Relaxed structures: TaIrCoAl

One point defect at a time was put into TaIrCoAl: Ir vacancy; Co-on-Ir antisite; H interstitial. The perfect cell has 32 atoms. Its lattice was held, and the atoms relaxed.

TaIrCoAl (R3m), spin-polarized, relaxed in PBEsol:
{"group": "R3m", "cell": {"a": 4.301, "c": 10.524}, "sites": [["Al", "3a", 0, 0, 0.5], ["Co", "3a", 0, 0, 0.2499], ["Ir", "3a", 0, 0, 0.7499], ["Ta", "3a", 0, 0, 0.0001]]}

A neutral Ir vacancy in TaIrCoAl (R3m), 32-atom cell, spin-polarized, relaxed in PBEsol:
{"group": "R3m", "cell": {"a": 8.602, "c": 21.048}, "sites": [["Al", "3a", 0, 0, 0.2488], ["Al", "3a", 0, 0, 0.7538], ["Al", "9b", 0.003, 0.5015, 0.7503], ["Al", "9b", 0.1717, 0.3435, 0.5825], ["Co", "3a", 0, 0, 0.1259], ["Co", "3a", 0, 0, 0.622], ["Co", "9b", 0.0028, 0.5014, 0.1245], ["Co", "9b", 0.1668, 0.3336, 0.9592], ["Ir", "3a", 0, 0, 0.3739], ["Ir", "9b", 0.0008, 0.5004, 0.8744], ["Ir", "9b", 0.1667, 0.3334, 0.709], ["Ta", "3a", 0, 0, 0.4996], ["Ta", "3a", 0, 0, 0.9954], ["Ta", "9b", 0.0153, 0.5077, 0.5023], ["Ta", "9b", 0.1678, 0.3356, 0.3331]]}

A neutral Co-on-Ir antisite in TaIrCoAl (R3m), 32-atom cell, spin-polarized, relaxed in PBEsol:
{"group": "R3m", "cell": {"a": 8.602, "c": 21.048}, "sites": [["Al", "3a", 0, 0, 0.2493], ["Al", "3a", 0, 0, 0.7524], ["Al", "9b", 0.002, 0.501, 0.7502], ["Al", "9b", 0.17, 0.34, 0.5825], ["Co", "3a", 0, 0, 0.1256], ["Co", "3a", 0, 0, 0.624], ["Co", "3a", 0, 0, 0.875], ["Co", "9b", 0.0011, 0.5005, 0.1249], ["Co", "9b", 0.167, 0.3341, 0.9587], ["Ir", "3a", 0, 0, 0.3747], ["Ir", "9b", 0.1667, 0.3333, 0.7083], ["Ir", "9b", 0.1667, 0.3334, 0.2082], ["Ta", "3a", 0, 0, 0.4999], ["Ta", "3a", 0, 0, 0.9974], ["Ta", "9b", 0.008, 0.504, 0.5011], ["Ta", "9b", 0.167, 0.3341, 0.3333]]}

A neutral H interstitial in TaIrCoAl (R3m), 32-atom cell, spin-polarized, relaxed in PBEsol:
33
Lattice="6.0782 6.0782 0.0043 -6.0782 0.0043 6.0782 0.0043 -6.0782 6.0782" pbc="T T T"
Ta 0.011 0.013 0.053
Ir 1.547 1.551 1.543
Ir 4.55 4.555 1.545
Al 0.003 0.021 3.047
Ta -0.016 -3.034 3.06
Ta 3.059 0.041 3.061
Al 3.014 3.089 3.056
Ir 1.521 -1.497 4.534
Ir -1.52 1.545 4.51
Co -1.541 -1.527 4.567
Co 1.551 1.568 4.57
Ir 1.52 4.585 4.593
Ir 4.56 1.542 4.713
Ta -3.047 -3.003 6.131
Al 0.016 -3.003 6.108
Al -3.043 0.021 6.073
Ta 0.004 0.025 6.053
Al 3.031 0.013 6.11
Al 0.006 3.071 6.073
Co -1.517 1.548 7.337
Co -1.514 -4.532 7.635
Ir -1.509 -1.467 7.621
Co 1.527 -1.491 7.56
Ir 1.495 1.536 7.623
Co -4.561 -1.497 7.659
H -1.518 1.546 8.926
Ta -3.04 -6.059 9.119
Al -3.039 -3.01 9.126
Ta 0.012 -3.006 9.121
Al 0.028 0 9.134
Co -4.587 -4.555 10.645
Co -1.493 -1.463 10.649
Ta -3.035 -3.01 12.132
